RuPdSb (F-43m)

This crystal was derived from RuPdP (F-43m) by replacing P by Sb.

We optimised the atoms and lattice with plane-wave r2SCAN in our DFT code, keeping the symmetry. We then ran RPA@r2SCAN (VASP) on the result. For comparison we relaxed it with the hybrid HSE06 (our DFT code) and PBEsol (our DFT code).

Computing times, on virtual CPUs of a shared AMD EPYC server
Method | k-points | One run
r2SCAN (our DFT code) | 11×11×11 | 23 s on 1 CPU
r2SCAN (GPAW) | 11×11×11 | not given
PBEsol (our DFT code) | 11×11×11 | 18 s on 1 CPU
MS1 (VASP) | 11×11×11 | not given
r2SCAN+rVV10 (VASP) | 11×11×11 | not given
HSE06 (our DFT code) | 9×9×9 | 27 s on 4 CPUs
RPA@r2SCAN (VASP) | n/a | not given
One run is the wall time to compute the 3-atom cell from scratch, at fixed geometry with those k-points, plus any analysis of its bands, orbitals and charges, which differs between methods. The RPA's time for a cell covers about twenty starts of its program, on the primitive cell and several k-meshes, which count as one run.

The RPA's numerical error is about 5 meV per atom in a crystal with a clear gap and 15 in one without, or at times three times that, so it doesn't resolve smaller differences. The Fermi velocity is from interpolated bands, which at times puts it 10 to 20% too low. HSE06 tends to make a metal's bands too wide and its moments too large, so a GGA is often nearer to measurement. The density of states is a broadened average over interpolated bands, and can be 20% or more from the value at the Fermi level itself.

Cubic, F-43m (No. 216), with a = 6.054 Å
Sb 4c (1/4, 1/4, 1/4)
Ru 4a (0, 0, 0)
Pd 4b (0, 0, 1/2)

Property | r2SCAN | HSE06 | PBEsol | RPA@r2SCAN
Formation energy (eV/atom) | −0.075 | −0.196 | −0.019 | −0.058
Volume per atom (Å³) | 18.49 | 18.16 | 18.17 | n/a
Bulk modulus (GPa) | n/a | 169 | 167 | n/a
Density of states at E_F (states/eV per atom) | 0.55 | 0.42 | 0.55 | n/a
Shear modulus (GPa) | n/a | 58 | 54 | n/a
Debye temperature from elasticity (K) | n/a | 306 | 295 | n/a
Highest phonon at Γ (cm⁻¹) | n/a | 231 | 230 | n/a
Mean Fermi velocity (10⁵ m/s) | 5.5 | 7.2 | 5.4 | n/a

It has no band gap in r2SCAN, and the states at the Fermi level are mainly Ru d. It has none in HSE06 either.

At 0 K, PBEsol finds no imaginary vibration at the zone centre.